CrNi2In (Pm-3m)

This crystal was derived from VNi2Al (Fm-3m) by replacing V by Cr, then rearranging the Al and Cr atoms into a pattern of space group Pm-3m, then replacing Al by In.

Method
We optimised the atoms and lattice with plane-wave PBEsol in VASP, keeping the symmetry. We then ran r2SCAN (VASP) on the result. For comparison we relaxed it with the machine-learned potential MACE-MPA-0.

Computing times, on virtual CPUs of a shared Intel Xeon server
Method | k-points | One run
PBEsol (VASP) | 6×6×6 | not given
r2SCAN (VASP) | 6×6×6 | not given
MACE-MPA-0 | n/a | under 1 s on 1 CPU
PBEsol+DMFT (w2dynamics) | 6×6×6 | 16 min on 8 CPUs
One run is the wall time to compute the 16-atom cell from scratch, at fixed geometry with those k-points, plus any analysis of its bands, orbitals and charges, which differs between methods. DMFT's k-points and times are for primitive cells, which can have fewer atoms, and one run covers its bands and all the iterations of its loop.

Bulk CrNi2In was computed with parallel spins. At its relaxed geometry under PBEsol, the lower of two antiparallel starts ends within 15 meV per magnetic atom, so the true order is left open.

Structure
The crystal is cubic (Pm-3m). Its primitive cell in fractional coordinates:
a, b, c = 5.958, 5.958, 5.958 Å; α, β, γ = 90°, 90°, 90°
In 0.5 0.5 0.5
In 0.5 0 0
In 0 0.5 0
In 0.5 0.5 0
Cr 0 0 0.5
Cr 0 0 0
Cr 0 0.5 0.5
Cr 0.5 0 0.5
Ni 0.2271 0.2271 0.2729
Ni 0.2271 0.7729 0.7271
Ni 0.7729 0.2271 0.7271
Ni 0.7729 0.7729 0.2729
Ni 0.7729 0.7729 0.7271
Ni 0.7729 0.2271 0.2729
Ni 0.2271 0.7729 0.2729
Ni 0.2271 0.2271 0.7271

Stability
At 0 K, MACE-MPA-0 finds no imaginary vibration at the zone centre. In PBEsol it is unstable against its elements.

Properties
Property | Method and value
Formation energy (eV/atom) | PBEsol gives 0.043, MACE-MPA-0 gives 0.051
Spin moment per atom (μB) | PBEsol gives 0.63, r2SCAN gives 0.71
Volume per atom (Å³) | PBEsol gives 13.22, MACE-MPA-0 gives 14.12
Bulk modulus (GPa) | MACE-MPA-0 gives 131

It has no band gap in PBEsol, and the states at the Fermi level are mainly Cr d and Ni d. Dynamical mean-field theory (PBEsol+DMFT in w2dynamics; U = 4.5 eV and J = 0.7 eV on Cr d; U = 8.5 eV and J = 0.93 eV on Ni d) describes the paramagnet at 600 K. Such results depend on U and J. The paramagnet is a bad metal, in which d electrons of Cr scatter too strongly to form quasiparticles, so it has no mass enhancement. It has unscreened d moments of up to 3.4 μB.